Ga2Sc3AlB2N8 (C2)

This crystal was modelled from GaAl2BN4 (I-4; itself made from AlN by substitution) by rearranging the Al and Ga atoms into a pattern of space group Aem2, then replacing 75% of the Al by Sc in an ordered pattern.

How was it computed?
PBE: plane-wave DFT (VASP), gave the structure
MACE-MPA-0: machine-learned potential, relaxed for itself

Computing times, on virtual CPUs of a shared server
Method | k-points | One run
PBE (VASP) | 4×5×5 | 3.8 min on 2 CPUs
MACE-MPA-0 | n/a | 1 s on 1 CPU
One run is the wall time to compute the 16-atom cell from scratch, at fixed geometry with those k-points, plus any analysis of its bands, orbitals and charges, which differs between methods.

In PBE, the conduction edge lies off the points of symmetry and was only roughly located, which at times puts the electron mass 10% or more off.

Where are the atoms?
data_Ga2Sc3AlB2N8
_symmetry_space_group_name_H-M 'C2'
_symmetry_Int_Tables_number 5
_cell_length_a 6.687
_cell_length_b 7.777
_cell_length_c 6.542
_cell_angle_alpha 90
_cell_angle_beta 90.28
_cell_angle_gamma 90
loop_
_atom_site_label
_atom_site_fract_x
_atom_site_fract_y
_atom_site_fract_z
B1 0.2419 0.7487 0.2534
N1 0.0493 0.8688 0.2422
N2 0.0448 0.3554 0.7411
N3 0.2744 0.1379 0.54
N4 0.2457 0.6302 0.0504
Sc1 0.261 0.254 0.2403
Sc2 0 0.0175 0.5
Ga1 0 0.4903 0
Al1 0 0.4957 0.5
Ga2 0 0.0065 0

What is known of its stability?
At 0 K, MACE-MPA-0 finds no imaginary vibration in a supercell of 64 atoms.

What does the calculation predict?
Band gap (eV): PBE gives 2.44
Formation energy (eV/atom): PBE gives −0.949, MACE-MPA-0 gives −0.984
Volume per atom (Å³): PBE gives 10.63, MACE-MPA-0 gives 10.70
Bulk modulus (GPa): MACE-MPA-0 gives 172
Harmonic-mean electron mass (m_e): PBE gives 3.013
Harmonic-mean hole mass (m_e): PBE gives 1.25

In PBE the gap is indirect; the valence edge is mainly N p; the conduction edge is mainly Sc d.